Relaxed structures: Cd4Zn2S3Te3

In Cd4Zn2S3Te3, one Cd atom in 12 (site 2 of 4) was replaced by Ga, In or Hg. All runs used one cell of 36 atoms, in which the atoms and the lattice relaxed.

Ga substituting for Cd (site 2 of 4) in Cd4Zn2S3Te3 (P3m1), 1 in 12, spin-polarized, relaxed in r2SCAN (VASP):
{"group": "P31m", "cell": {"a": 7.436, "c": 20.969}, "sites": [["Cd", "2b", "1/3", "2/3", 0.515], ["Cd", "3c", 0, 0.3343, 0.1666], ["Cd", "3c", 0, 0.6666, 0.8407], ["Cd", "3c", 0, 0.6716, 0.3242], ["Ga", "1a", 0, 0, 0.5194], ["S", "1a", 0, 0, 0.8773], ["S", "2b", "1/3", "2/3", 0.8772], ["S", "3c", 0, 0.3277, 0.5508], ["S", "3c", 0, 0.668, 0.2036], ["Te", "1a", 0, 0, 0.388], ["Te", "2b", "1/3", "2/3", 0.3806], ["Te", "3c", 0, 0.3335, 0.0315], ["Te", "3c", 0, 0.6654, 0.7054], ["Zn", "1a", 0, 0, 0.9884], ["Zn", "2b", "1/3", "2/3", 0.9883], ["Zn", "3c", 0, 0.3316, 0.6621]]}

Ga substituting for Cd (site 2 of 4) in Cd4Zn2S3Te3 (P3m1), 1 in 12, spin-polarized, relaxed in PBEsol (VASP):
{"group": "P31m", "cell": {"a": 7.374, "c": 20.794}, "sites": [["Cd", "2b", "1/3", "2/3", 0.5152], ["Cd", "3c", 0, 0.3346, 0.167], ["Cd", "3c", 0, 0.6663, 0.8413], ["Cd", "3c", 0, 0.6702, 0.3238], ["Ga", "1a", 0, 0, 0.5178], ["S", "1a", 0, 0, 0.8767], ["S", "2b", "1/3", "2/3", 0.8769], ["S", "3c", 0, 0.3215, 0.5499], ["S", "3c", 0, 0.6683, 0.2037], ["Te", "1a", 0, 0, 0.3878], ["Te", "2b", "1/3", "2/3", 0.3811], ["Te", "3c", 0, 0.3335, 0.0319], ["Te", "3c", 0, 0.6642, 0.7055], ["Zn", "1a", 0, 0, 0.9884], ["Zn", "2b", "1/3", "2/3", 0.9884], ["Zn", "3c", 0, 0.3301, 0.6622]]}

In substituting for Cd (site 2 of 4) in Cd4Zn2S3Te3 (P3m1), 1 in 12, spin-polarized, relaxed in r2SCAN (VASP):
{"group": "P31m", "cell": {"a": 7.465, "c": 21.052}, "sites": [["Cd", "2b", "1/3", "2/3", 0.4851], ["Cd", "3c", 0, 0.333, 0.8344], ["Cd", "3c", 0, 0.6646, 0.678], ["Cd", "3c", 0, 0.667, 0.1581], ["In", "1a", 0, 0, 0.4818], ["S", "1a", 0, 0, 0.122], ["S", "2b", "1/3", "2/3", 0.1223], ["S", "3c", 0, 0.3455, 0.4463], ["S", "3c", 0, 0.6661, 0.7981], ["Te", "1a", 0, 0, 0.621], ["Te", "2b", "1/3", "2/3", 0.6194], ["Te", "3c", 0, 0.3334, 0.9689], ["Te", "3c", 0, 0.6689, 0.293], ["Zn", "1a", 0, 0, 0.0114], ["Zn", "2b", "1/3", "2/3", 0.0116], ["Zn", "3c", 0, 0.337, 0.3355]]}

In substituting for Cd (site 2 of 4) in Cd4Zn2S3Te3 (P3m1), 1 in 12, spin-polarized, relaxed in PBEsol (VASP):
{"group": "P31m", "cell": {"a": 7.403, "c": 20.882}, "sites": [["Cd", "2b", "1/3", "2/3", 0.5148], ["Cd", "3c", 0, 0.3333, 0.1659], ["Cd", "3c", 0, 0.6639, 0.3217], ["Cd", "3c", 0, 0.6668, 0.8423], ["In", "1a", 0, 0, 0.5172], ["S", "1a", 0, 0, 0.8776], ["S", "2b", "1/3", "2/3", 0.8774], ["S", "3c", 0, 0.3425, 0.5532], ["S", "3c", 0, 0.6664, 0.2019], ["Te", "1a", 0, 0, 0.379], ["Te", "2b", "1/3", "2/3", 0.3808], ["Te", "3c", 0, 0.3334, 0.0314], ["Te", "3c", 0, 0.6676, 0.7072], ["Zn", "1a", 0, 0, 0.9886], ["Zn", "2b", "1/3", "2/3", 0.9884], ["Zn", "3c", 0, 0.3347, 0.6647]]}

Hg substituting for Cd (site 2 of 4) in Cd4Zn2S3Te3 (P3m1), 1 in 12, relaxed in r2SCAN (VASP):
{"group": "P31m", "cell": {"a": 7.44, "c": 21.02}, "sites": [["Cd", "2b", "1/3", "2/3", 0.483], ["Cd", "3c", 0, 0.3331, 0.8339], ["Cd", "3c", 0, 0.6624, 0.6767], ["Cd", "3c", 0, 0.6667, 0.159], ["Hg", "1a", 0, 0, 0.4884], ["S", "1a", 0, 0, 0.1222], ["S", "2b", "1/3", "2/3", 0.1222], ["S", "3c", 0, 0.3343, 0.4473], ["S", "3c", 0, 0.6663, 0.797], ["Te", "1a", 0, 0, 0.6214], ["Te", "2b", "1/3", "2/3", 0.6176], ["Te", "3c", 0, 0.3333, 0.9684], ["Te", "3c", 0, 0.6657, 0.2936], ["Zn", "1a", 0, 0, 0.0116], ["Zn", "2b", "1/3", "2/3", 0.0115], ["Zn", "3c", 0, 0.3311, 0.3368]]}

Hg substituting for Cd (site 2 of 4) in Cd4Zn2S3Te3 (P3m1), 1 in 12, relaxed in PBEsol (VASP):
{"group": "P31m", "cell": {"a": 7.374, "c": 20.873}, "sites": [["Cd", "2b", "1/3", "2/3", 0.517], ["Cd", "3c", 0, 0.3332, 0.1661], ["Cd", "3c", 0, 0.6636, 0.3228], ["Cd", "3c", 0, 0.6666, 0.841], ["Hg", "1a", 0, 0, 0.5132], ["S", "1a", 0, 0, 0.8774], ["S", "2b", "1/3", "2/3", 0.8775], ["S", "3c", 0, 0.3345, 0.5525], ["S", "3c", 0, 0.6664, 0.2029], ["Te", "1a", 0, 0, 0.3795], ["Te", "2b", "1/3", "2/3", 0.3824], ["Te", "3c", 0, 0.3332, 0.0318], ["Te", "3c", 0, 0.6663, 0.7066], ["Zn", "1a", 0, 0, 0.9882], ["Zn", "2b", "1/3", "2/3", 0.9883], ["Zn", "3c", 0, 0.3326, 0.6634]]}
